Computed properties of BaMn2HfO6 (R3)

This crystal was modelled from BaFe2HfO6 (R32; itself made from LaAlO3 by substitution) by replacing Fe by Mn.

Method
PBE: plane-wave DFT (VASP), gave the structure
PET-OMat-S: machine-learned potential, relaxed for itself
r2SCAN: meta-GGA DFT (VASP), at the PBE geometry
PBEsol: plane-wave DFT (Quantum ESPRESSO), at the PBE geometry

Computing times, on virtual CPUs of a shared server
Method | k-points | One run
PBE (VASP) | 7×7×7 | not given
PBEsol (Quantum ESPRESSO) | 7×7×7 | 4.8 min on 8 CPUs
r2SCAN (VASP) | 7×7×7 | not given
PET-OMat-S | n/a | under 1 s on 1 CPU
One run is the wall time to compute the 10-atom cell from scratch, at fixed geometry with those k-points, plus any analysis of its bands, orbitals and charges, which differs between methods.

The formation energy's elemental references include antiferromagnetic fcc Mn. In PBE, the conduction edge lies off the points of symmetry and was only roughly located, which at times puts the electron mass 10% or more off. Bulk BaMn2HfO6 was computed with one antiparallel order, which can lower its symmetry. At its relaxed geometry under PBE, the parallel order ends within 15 meV per magnetic atom, so the true order is left open.

Structure
Trigonal, R3 (No. 146, hexagonal axes), with a = 5.408 Å, c = 15.184 Å
O 9b (0.0033, 0.4646, 0.0228), 9b (0.3500, 0.3154, 0.1691)
Mn 3a (0, 0, 0.2343), 3a (0, 0, 0.7563)
Ba 3a (0, 0, 0.9835)
Hf 3a (0, 0, 0.4504)

Hf has 6 O at 2.10 to 2.12 Å; Mn has 6 O at 1.89 to 2.42 Å.

Stability
At 0 K, PET-OMat-S finds no imaginary vibration in a supercell of 80 atoms.

Properties
Property | Method and value
Band gap (eV) | PBE gives 0.74, r2SCAN gives 0.95, PBEsol gives 0.64
Formation energy (eV/atom) | PBE gives −2.392
Spin moment per atom (μB) | PBE gives 0.20, r2SCAN gives 0.20, PBEsol gives 0.20
Volume per atom (Å³) | PBE gives 12.82, PET-OMat-S gives 12.96
Bulk modulus (GPa) | PET-OMat-S gives 110
Harmonic-mean electron mass (m_e) | PBE gives 2.696
Harmonic-mean hole mass (m_e) | PBE gives 2.33

In PBE the valence edge is mainly Mn d and O p; the conduction edge is mainly Mn d.